Relaxed structures: Ti2MnCo

One point defect at a time was put into Ti2MnCo: Ti vacancy; Ti-on-Mn antisite; Mn-on-Co antisite. The perfect cell has 32 atoms. Its lattice was held, and the atoms relaxed.

Ti2MnCo (Fm-3m), relaxed in PBEsol (Quantum ESPRESSO):
{"group": "Fm-3m", "cell": {"a": 5.857}, "sites": [["Co", "4b", 0, 0, 0.5], ["Mn", "4a", 0, 0, 0], ["Ti", "8c", 0.25, 0.25, 0.25]]}

A neutral Ti vacancy in Ti2MnCo (Fm-3m), 32-atom cell, relaxed in PBEsol (Quantum ESPRESSO):
{"group": "F-43m", "cell": {"a": 11.714}, "sites": [["Co", "16e", 0.1243, 0.1243, 0.3757], ["Co", "16e", 0.1265, 0.1265, 0.8735], ["Mn", "16e", 0.1242, 0.1242, 0.6242], ["Mn", "16e", 0.1259, 0.1259, 0.1259], ["Ti", "4b", 0, 0, 0.5], ["Ti", "4c", 0.25, 0.25, 0.25], ["Ti", "4d", 0.25, 0.25, 0.75], ["Ti", "24f", 0, 0, 0.2424], ["Ti", "24g", 0.001, 0.25, 0.25]]}

A neutral Ti-on-Mn antisite in Ti2MnCo (Fm-3m), 32-atom cell, relaxed in PBEsol (Quantum ESPRESSO):
{"group": "Fm-3m", "cell": {"a": 11.714}, "sites": [["Co", "8c", 0.25, 0.25, 0.25], ["Co", "24e", 0, 0, 0.251], ["Mn", "4b", 0, 0, 0.5], ["Mn", "24d", 0, 0.25, 0.25], ["Ti", "4a", 0, 0, 0], ["Ti", "32f", 0.1239, 0.1239, 0.3761], ["Ti", "32f", 0.1278, 0.1278, 0.1278]]}

A neutral Mn-on-Co antisite in Ti2MnCo (Fm-3m), 32-atom cell, relaxed in PBEsol (Quantum ESPRESSO):
{"group": "Fm-3m", "cell": {"a": 11.714}, "sites": [["Co", "4a", 0, 0, 0], ["Co", "24d", 0, 0.25, 0.25], ["Mn", "4b", 0, 0, 0.5], ["Mn", "8c", 0.25, 0.25, 0.25], ["Mn", "24e", 0, 0, 0.2483], ["Ti", "32f", 0.124, 0.124, 0.376], ["Ti", "32f", 0.1251, 0.1251, 0.1251]]}
